Relaxed structures: Bi4SeS5

Sheets with different numbers of (001) layers were taken from layered Bi4SeS5, stacked as in the bulk. Indices refer to the conventional cell of the ordered crystal (Pm). On the hexagonal axes of the simpler crystal in which S and Se aren't told apart, (001) is of the type {0001}. Each sheet stands free in vacuum, and its atoms and in-plane lattice relaxed.

A sheet of Bi4SeS5 (Pm), 1 layer, relaxed in PBE+D3(BJ):
10
Lattice="6.9614 0 0 0 4.0193 0 0 0 19.7424" pbc="T T F"
S 2.317 0 6.486
S 5.804 2.01 6.484
Bi 4.64 0 7.928
Bi 1.157 2.01 7.929
S 6.958 0 9.791
S 3.484 2.01 9.779
Bi 2.335 0 11.643
Bi 5.79 2.01 11.631
S 4.636 0 13.083
Se 1.166 2.01 13.273

A sheet of Bi4SeS5 (Pm), 2 layers, relaxed in PBE+D3(BJ):
20
Lattice="6.9709 0 0 0 4.0251 0 0 0 28.9583" pbc="T T F"
S 2.321 0 6.472
S 5.816 2.013 6.468
Bi 4.651 0 7.907
Bi 1.162 2.013 7.911
S 6.967 0 9.774
S 3.493 2.013 9.753
Bi 2.345 0 11.609
Bi 5.796 2.013 11.607
S 4.643 0 13.06
Se 1.171 2.013 13.233
S 6.967 0 15.737
S 3.506 2.013 15.727
Bi 2.335 0 17.167
Bi 5.812 2.013 17.181
S 4.647 0 19.03
S 1.18 2.013 19.013
Bi 0.024 0 20.876
Bi 3.48 2.013 20.867
S 2.325 0 22.316
Se 5.826 2.013 22.503

A sheet of Bi4SeS5 (Pm), 3 layers, relaxed in PBE+D3(BJ):
30
Lattice="6.975 0 0 0 4.0277 0 0 0 38.1742" pbc="T T F"
S 2.322 0 6.471
S 5.82 2.014 6.467
Bi 4.654 0 7.904
Bi 1.163 2.014 7.909
S 3.496 2.014 9.749
S 6.972 0 9.771
Bi 2.347 0 11.604
Bi 5.8 2.014 11.602
S 4.647 0 13.053
Se 1.172 2.014 13.226
S 6.971 0 15.721
S 3.512 2.014 15.71
Bi 2.34 0 17.146
Bi 5.817 2.014 17.163
S 4.649 0 19.013
S 1.184 2.014 18.988
Bi 0.03 0 20.843
Bi 3.48 2.014 20.844
S 2.327 0 22.294
Se 5.832 2.014 22.464
S 4.656 0 24.96
S 1.194 2.014 24.95
Bi 0.022 0 26.389
Bi 3.501 2.014 26.402
S 2.335 0 28.25
S 5.841 2.014 28.233
Bi 4.685 0 30.095
Bi 1.167 2.014 30.086
S 0.012 0 31.533
Se 3.515 2.014 31.72
